Relaxed structures: ScI3

The crystal structure of ScI3 was changed from P63/m to P-1 or P63. The composition was held, and the atoms and the lattice relaxed within each structure's symmetry.

ScI3 (P63/m), started as P63/m, unstable to distortion according to a learned potential, relaxed in HSE06+D3 (VASP):
{"group": "P6_3/m", "cell": {"a": 10.479, "c": 3.794}, "sites": [["I", "6h", 0.1585, 0.434, 0.75], ["Sc", "2c", "1/3", "2/3", 0.25]]}

ScI3 (P63/m), started as P63/m, unstable to distortion according to a learned potential, relaxed in rVV10 (our DFT code):
{"group": "P6_3/m", "cell": {"a": 9.915, "c": 3.842}, "sites": [["I", "6h", 0.1423, 0.4192, 0.75], ["Sc", "2c", "1/3", "2/3", 0.25]]}

ScI3 (P63/m), started as P63/m, unstable to distortion according to a learned potential, relaxed in r2SCAN+D3(BJ) (our DFT code):
{"group": "P6_3/m", "cell": {"a": 10.074, "c": 3.809}, "sites": [["I", "6h", 0.1472, 0.4257, 0.75], ["Sc", "2c", "1/3", "2/3", 0.25]]}

ScI3 (P63/m), started as P63/m, unstable to distortion according to a learned potential, relaxed in LDA (GPAW):
{"group": "P6_3/m", "cell": {"a": 9.558, "c": 3.737}, "sites": [["I", "6h", 0.1377, 0.418, 0.75], ["Sc", "2c", "1/3", "2/3", 0.25]]}

ScI3 (P63/m), started as P63/m, unstable to distortion according to a learned potential, relaxed in r2SCAN+D3(BJ)+SOC (our DFT code):
{"group": "P6_3/m", "cell": {"a": 10.074, "c": 3.811}, "sites": [["I", "6h", 0.1471, 0.4255, 0.75], ["Sc", "2c", "1/3", "2/3", 0.25]]}

ScI3 (Cmcm), relaxed in HSE06+D3 (VASP):
{"group": "Cmcm", "cell": {"a": 3.788, "b": 14.158, "c": 12.007}, "sites": [["I", "4c", 0, 0.1374, 0.75], ["I", "8f", 0, 0.3716, 0.5923], ["Sc", "4c", 0, 0.2074, 0.25]]}

ScI3 (Cmcm), relaxed in rVV10 (our DFT code):
{"group": "Cmcm", "cell": {"a": 3.832, "b": 13.562, "c": 11.375}, "sites": [["I", "4c", 0, 0.1203, 0.75], ["I", "8f", 0, 0.3703, 0.5828], ["Sc", "4c", 0, 0.2156, 0.25]]}

ScI3 (Cmcm), relaxed in r2SCAN+D3(BJ) (our DFT code):
{"group": "Cmcm", "cell": {"a": 3.801, "b": 13.682, "c": 11.522}, "sites": [["I", "4c", 0, 0.1252, 0.75], ["I", "8f", 0, 0.3695, 0.5861], ["Sc", "4c", 0, 0.2138, 0.25]]}

ScI3 (Cmcm), relaxed in r2SCAN+D3(BJ)+SOC (our DFT code):
{"group": "Cmcm", "cell": {"a": 3.803, "b": 13.682, "c": 11.522}, "sites": [["I", "4c", 0, 0.125, 0.75], ["I", "8f", 0, 0.3695, 0.5861], ["Sc", "4c", 0, 0.2138, 0.25]]}

ScI3 (Cmcm), relaxed in LDA (SIESTA) (doubtful: it relaxed to a cell whose proportions differ from the given one's by over 8%):
{"group": "Cmcm", "cell": {"a": 3.76, "b": 13.233, "c": 10.723}, "sites": [["I", "4c", 0, 0.1127, 0.75], ["I", "8f", 0, 0.3665, 0.5782], ["Sc", "4c", 0, 0.2232, 0.25]]}
